Monoclinic RhPtAl2 from first principles

This crystal was built from RhCuAl2 (C2/m; itself made from PtCu by substitution) by replacing Cu by Pt.

How was it computed?
We optimised the atoms and lattice with plane-wave PBEsol, keeping the symmetry. For comparison we relaxed it with the machine-learned potential PET-OMat-S.

Computing times, on virtual CPUs of a shared Intel Xeon (Granite Rapids) server
Method | k-points | One run
PBEsol | 15×15×9 | 2.2 min on 2 CPUs
r2SCAN | 15×15×9 | 3.3 min on 1 CPU
PET-OMat-S | n/a | under 1 s on 1 CPU
One run is the wall time to compute the 4-atom cell from scratch, at fixed geometry with those k-points, plus any analysis of its bands, orbitals and charges, which differs between methods.

The density of states is a broadened average over interpolated bands, and can be 20% or more from the value at the Fermi level itself. The Fermi velocity is from interpolated bands, which at times puts it 10 to 20% too low.

What does the calculation predict?
Property | Method and value
Formation energy (eV/atom) | PBEsol gives −0.761, PET-OMat-S gives −0.771
Volume per atom (Å³) | PBEsol gives 14.24, PET-OMat-S gives 14.75
Bulk modulus (GPa) | PBEsol gives 188, PET-OMat-S gives 161
Density of states at E_F (states/eV per atom) | PBEsol gives 0.57
Shear modulus (GPa) | PBEsol gives 69, PET-OMat-S gives 54
Debye temperature from elasticity (K) | PBEsol gives 358, PET-OMat-S gives 320
Highest phonon at Γ (cm⁻¹) | PBEsol gives 337, PET-OMat-S gives 320
Mean Fermi velocity (10⁵ m/s) | PBEsol gives 5.2

It has no band gap in PBEsol, and the states at the Fermi level are mainly Rh d and Pt d.

What is known of its stability?
At 0 K, PBEsol finds no imaginary vibration at the zone centre.

Where are the atoms?
The crystal is monoclinic (C2/m). Its primitive cell in POSCAR format:
RhPtAl2
1.0
4.0586 -1.4462 -0.0985
4.0586 1.4462 -0.0985
-0.9054 0 4.8755
Al Pt Rh
2 1 1
Direct
0.2485 0.2485 0.7453
0.7515 0.7515 0.2547
0 0 0
0.5 0.5 0.5